Rb2K2Mn2O5 (P21/c)

The starting structure is that of K4Fe2O5 (P21/c), with Fe replaced by Mn, and the K on one of its sites replaced by Rb.

Method
VASP relaxed the atoms and the lattice in PBE+U, with PBE PAW potentials (O, K_sv, Mn_pv, Rb_sv), a 520 eV cutoff, Gaussian smearing of 0.05 eV, U = 3.9 eV on Mn d and 4×4×2 k-points along the computed cell's own vectors. r2SCAN was run once at that geometry, with no U, from the same starting spins. The spins are collinear and spin–orbit coupling is left out, so no moment has an orbital part. An atom's moment is the part within a sphere round it, so the atoms' moments needn't add up to the cell's. In a test, such moments on V to Ni lay typically 0.2 to 0.4 μB from measured ordered moments. In a test, a search of spin orders like the one below ended with antiparallel spins for three in four known antiferromagnets, and with parallel ones for seven in eight ferromagnets.

Computing times, on virtual CPUs of a shared Intel Xeon server
Method | k-points | Work | Runs | Total CPU time
PBE+U (VASP) | 4×4×2 | 1 cell of 22 atoms, relaxed | 8 | 7.8 h
r2SCAN (VASP) | 4×4×2 | 1 cell of 22 atoms, fixed geometry | 1 | 1.9 h
A total includes any relaxation, mostly from another method's geometry, and further runs for band edges, spin states, other properties or references, whose cells and meshes can differ.

The PBE+U formation energy is against the pure elements, each relaxed by the same method but with no U on Mn. It includes the fitted corrections of Wang et al. (2021) that the Materials Project uses: −0.687 eV for each O and −1.668 eV for each Mn. In a test on known compounds, such values lay typically 0.05 eV per atom from measured enthalpies, and over 0.18 in one case of ten. It doesn't show whether the crystal is stable against other compounds.

Structure
The crystal is monoclinic (P21/c). Its 22-atom cell in JSON:
{"lattice_angstrom": [[6.6807, 0.0, 0.2453], [0.0, 6.3917, 0.0], [-2.1791, 0.0, 9.822]], "species": ["O", "O", "O", "O", "O", "O", "O", "O", "O", "O", "K", "K", "K", "K", "Mn", "Mn", "Mn", "Mn", "Rb", "Rb", "Rb", "Rb"], "fractional": [[0.5622, 0.6448, 0.2289], [0.4378, 0.3552, 0.7711], [0.137, 0.7843, 0.106], [0.5622, 0.8552, 0.7289], [0.863, 0.2843, 0.394], [0.5, 0.0, 0.0], [0.863, 0.2157, 0.894], [0.4378, 0.1448, 0.2711], [0.5, 0.5, 0.5], [0.137, 0.7157, 0.606], [0.1237, 0.5821, 0.3441], [0.1237, 0.9179, 0.8441], [0.8763, 0.4179, 0.6559], [0.8763, 0.0821, 0.1559], [0.4002, 0.6068, 0.6581], [0.4002, 0.8932, 0.1581], [0.5998, 0.1068, 0.8419], [0.5998, 0.3932, 0.3419], [0.2655, 0.3826, 0.0194], [0.7345, 0.6174, 0.9806], [0.7345, 0.8826, 0.4806], [0.2655, 0.1174, 0.5194]]}

Spin moments in μB, in the same order of atoms:
PBE+U: −0.06 −0.06 −0.06 −0.06 −0.06 −0.09 −0.06 −0.06 −0.09 −0.06 0.00 0.00 0.00 0.00 3.98 3.98 3.98 3.98 0.00 0.00 0.00 0.00
r2SCAN: 0.02 0.02 0.02 0.02 0.02 −0.01 0.02 0.02 −0.01 0.02 0.00 0.00 0.00 0.00 3.73 3.73 3.73 3.73 0.00 0.00 0.00 0.00

Results
Property | Method and value
Net spin moment of the 22-atom cell | PBE+U gives 16.00 μB, r2SCAN gives 16.00 μB
Formation energy | PBE+U gives −1.720 eV/atom
Volume | PBE+U gives 19.22 Å³ per atom

In PBE+U the state given has parallel spins, and a gap at the computed k-points. Its spins started with sizes of 5 μB on Mn. The crystal was first relaxed from a start with parallel spins, and two other patterns of signs were then tried at that geometry. The first state is the one given. The nearest other had antiparallel spins that cancel, and lay 81 meV per atom of Mn above it. An order that wasn't tried may lie lower. The relaxation kept the symmetry of the atoms and their starting spins. Any distortions of under 0.02 Å were then averaged out.